Relaxed structures: HfSnSe4

The Sn and Hf atoms of HfSnSe4 were arranged in different patterns on the sites that they share. All patterns used one cell of 24 atoms with 8 of these sites, and the atoms and the lattice relaxed.

HfSnSe4 (P-1), relaxed in r2SCAN+D3(BJ):
{"group": "P-1", "cell": {"a": 3.777, "b": 6.634, "c": 6.644, "alpha": 81.61, "beta": 89.99, "gamma": 73.46}, "sites": [["Hf", "1a", 0, 0, 0], ["Se", "2i", 0.1243, 0.7511, 0.3701], ["Se", "2i", 0.3757, 0.2486, 0.1221], ["Sn", "1f", 0.5, 0, 0.5]]}

HfSnSe4 (P-1), relaxed in rVV10:
{"group": "P-1", "cell": {"a": 3.837, "b": 6.526, "c": 6.846, "alpha": 82.23, "beta": 89.98, "gamma": 72.96}, "sites": [["Hf", "1a", 0, 0, 0], ["Se", "2i", 0.1288, 0.7411, 0.3586], ["Se", "2i", 0.3724, 0.2558, 0.1228], ["Sn", "1f", 0.5, 0, 0.5]]}

HfSnSe4 (P-1), P-1 order with 67% unlike pairs, relaxed in r2SCAN+D3(BJ):
{"group": "P-1", "cell": {"a": 6.558, "b": 6.711, "c": 7.648, "alpha": 73.46, "beta": 89.99, "gamma": 79.64}, "sites": [["Hf", "2i", 0.2497, 0.5007, 0.887], ["Se", "2i", 0.1238, 0.2499, 0.1839], ["Se", "2i", 0.1265, 0.2553, 0.6909], ["Se", "2i", 0.3737, 0.7456, 0.5684], ["Se", "2i", 0.3767, 0.7496, 0.0595], ["Sn", "2i", 0.2501, 0.5, 0.3784]]}

HfSnSe4 (P-1), P-1 order with 67% unlike pairs, relaxed in rVV10:
{"group": "P-1", "cell": {"a": 6.675, "b": 6.685, "c": 7.81, "alpha": 73.01, "beta": 89.97, "gamma": 78.95}, "sites": [["Hf", "2i", 0.2494, 0.502, 0.891], ["Se", "2i", 0.1244, 0.242, 0.1831], ["Se", "2i", 0.132, 0.2485, 0.6969], ["Se", "2i", 0.3682, 0.7536, 0.5702], ["Se", "2i", 0.377, 0.7565, 0.0559], ["Sn", "2i", 0.25, 0.4996, 0.3807]]}

HfSnSe4 (P-1), P-1 order with 58% unlike pairs, relaxed in r2SCAN+D3(BJ):
{"group": "P-1", "cell": {"a": 8.545, "b": 8.606, "c": 10.061, "alpha": 65.37, "beta": 75.79, "gamma": 71.85}, "sites": [["Hf", "2i", 0.246, 0.2341, 0.7611], ["Hf", "2i", 0.3781, 0.1222, 0.1225], ["Se", "2i", 0.0334, 0.718, 0.3439], ["Se", "2i", 0.0969, 0.1499, 0.0351], ["Se", "2i", 0.1581, 0.5835, 0.7223], ["Se", "2i", 0.2218, 0.031, 0.4033], ["Se", "2i", 0.282, 0.4637, 0.0942], ["Se", "2i", 0.3441, 0.9016, 0.7871], ["Se", "2i", 0.4027, 0.338, 0.4768], ["Se", "2i", 0.474, 0.783, 0.1562], ["Sn", "1c", 0, 0.5, 0], ["Sn", "1f", 0.5, 0, 0.5], ["Sn", "2i", 0.124, 0.3744, 0.3759]]}

HfSnSe4 (P-1), P-1 order with 58% unlike pairs, relaxed in rVV10:
{"group": "P-1", "cell": {"a": 8.565, "b": 8.657, "c": 10.25, "alpha": 114.96, "beta": 90.14, "gamma": 106.9}, "sites": [["Hf", "2i", 0.2456, 0.0064, 0.7352], ["Hf", "2i", 0.3791, 0.7561, 0.3785], ["Se", "2i", 0.0359, 0.9371, 0.1611], ["Se", "2i", 0.0954, 0.8178, 0.462], ["Se", "2i", 0.1651, 0.6968, 0.7798], ["Se", "2i", 0.2184, 0.5718, 0.0976], ["Se", "2i", 0.2892, 0.4435, 0.4076], ["Se", "2i", 0.3403, 0.3118, 0.7084], ["Se", "2i", 0.4047, 0.1799, 0.0214], ["Se", "2i", 0.4715, 0.0613, 0.3417], ["Sn", "1e", 0.5, 0.5, 0], ["Sn", "1g", 0, 0.5, 0.5], ["Sn", "2i", 0.1231, 0.2497, 0.1233]]}

HfSnSe4 (P-1), P-1 order with 50% unlike pairs, relaxed in r2SCAN+D3(BJ):
{"group": "P-1", "cell": {"a": 8.584, "b": 8.612, "c": 10.014, "alpha": 65.15, "beta": 75.2, "gamma": 71.83}, "sites": [["Hf", "2i", 0.0637, 0.4479, 0.6842], ["Hf", "2i", 0.1858, 0.322, 0.0561], ["Se", "2i", 0.0324, 0.2192, 0.3397], ["Se", "2i", 0.0896, 0.6553, 0.0334], ["Se", "2i", 0.1545, 0.1017, 0.7174], ["Se", "2i", 0.2132, 0.5362, 0.4037], ["Se", "2i", 0.2793, 0.9754, 0.0929], ["Se", "2i", 0.3419, 0.4089, 0.7802], ["Se", "2i", 0.4064, 0.8461, 0.4661], ["Se", "2i", 0.4649, 0.2857, 0.1546], ["Sn", "2i", 0.3127, 0.1898, 0.4372], ["Sn", "2i", 0.4368, 0.0581, 0.8145]]}

HfSnSe4 (P-1), P-1 order with 50% unlike pairs, relaxed in rVV10:
{"group": "P-1", "cell": {"a": 8.626, "b": 8.678, "c": 10.176, "alpha": 115.17, "beta": 90.71, "gamma": 107.01}, "sites": [["Hf", "2i", 0.0645, 0.865, 0.8175], ["Hf", "2i", 0.1855, 0.6214, 0.4469], ["Se", "2i", 0.0285, 0.4445, 0.1607], ["Se", "2i", 0.092, 0.3094, 0.4676], ["Se", "2i", 0.1484, 0.1774, 0.7797], ["Se", "2i", 0.2133, 0.056, 0.0995], ["Se", "2i", 0.2726, 0.9283, 0.4043], ["Se", "2i", 0.3439, 0.8085, 0.723], ["Se", "2i", 0.4017, 0.6893, 0.0307], ["Se", "2i", 0.466, 0.5574, 0.3503], ["Sn", "2i", 0.3124, 0.3724, 0.0625], ["Sn", "2i", 0.4368, 0.1295, 0.6848]]}
